Relaxed structures: TaNbCN

The Nb and Ta atoms of TaNbCN were arranged in different patterns on the sites that they share. All patterns used one cell of 16 atoms with 8 of these sites, and the atoms and the lattice relaxed.

TaNbCN (R-3m), R-3m order with 25% unlike pairs, relaxed in PBEsol (VASP):
{"group": "R-3m", "cell": {"a": 3.126, "c": 30.716}, "sites": [["C", "6c", 0, 0, 0.2495], ["N", "3a", 0, 0, 0], ["N", "3b", 0, 0, 0.5], ["Nb", "6c", 0, 0, 0.3778], ["Ta", "6c", 0, 0, 0.1218]]}

TaNbCN (R-3m), R-3m order with 38% unlike pairs, relaxed in PBEsol (VASP):
{"group": "R-3m", "cell": {"a": 3.125, "c": 61.448}, "sites": [["C", "6c", 0, 0, 0.1252], ["C", "6c", 0, 0, 0.3752], ["N", "3a", 0, 0, 0], ["N", "3b", 0, 0, 0.5], ["N", "6c", 0, 0, 0.2505], ["Nb", "6c", 0, 0, 0.3112], ["Nb", "6c", 0, 0, 0.439], ["Ta", "6c", 0, 0, 0.061], ["Ta", "6c", 0, 0, 0.1892]]}

TaNbCN (R-3m), R-3m order with 12% unlike pairs, relaxed in PBEsol (VASP):
{"group": "R-3m", "cell": {"a": 3.126, "c": 61.418}, "sites": [["C", "3a", 0, 0, 0], ["C", "3b", 0, 0, 0.5], ["C", "6c", 0, 0, 0.2502], ["N", "6c", 0, 0, 0.125], ["N", "6c", 0, 0, 0.375], ["Nb", "6c", 0, 0, 0.1861], ["Nb", "6c", 0, 0, 0.4362], ["Ta", "6c", 0, 0, 0.0642], ["Ta", "6c", 0, 0, 0.3141]]}
